Tl4As3 (R-3m)

This crystal was modelled from Sn4As3 (R-3m) by replacing Sn by Tl.

Method
PBEsol: plane-wave DFT (VASP), gave the structure
PET-OMat-S: machine-learned potential, relaxed for itself

Computing times, on virtual CPUs of a shared server
Method | k-points | One run
PBEsol (VASP) | 11×11×11 | 3.4 min on 2 CPUs
MS2 (VASP) | 11×11×11 | 3.3 min on 12 CPUs
PET-OMat-S | n/a | under 1 s on 1 CPU
One run is the wall time to compute the 7-atom cell from scratch, at fixed geometry with those k-points, plus any analysis of its bands, orbitals and charges, which differs between methods.

The density of states is a broadened average over interpolated bands, and can be 20% or more from the value at the Fermi level itself.

Structure
The crystal is trigonal (R-3m). Its primitive cell in extended XYZ format, in Å:
7
Lattice="2.0728 3.5903 0 -2.0728 3.5903 0 0 -2.3935 11.9548" pbc="T T T"
As 0 0 2.674
As 0 2.394 5.977
As 0 4.787 9.281
Tl 0 2.394 10.838
Tl 0 2.394 1.117
Tl 0 4.787 4.337
Tl 0 0 7.618

Properties
Property | PBEsol | PET-OMat-S
Formation energy (eV/atom) | 0.164 | 0.169
Volume per atom (Å³) | 25.42 | 27.61
Bulk modulus (GPa) | n/a | 31
Density of states at E_F (states/eV per atom) | 0.55 | n/a

It has no band gap in PBEsol.

Stability
At 0 K, PET-OMat-S finds it unstable, with imaginary vibration at the zone centre (down to 46i cm⁻¹). In PBEsol it is unstable against its elements.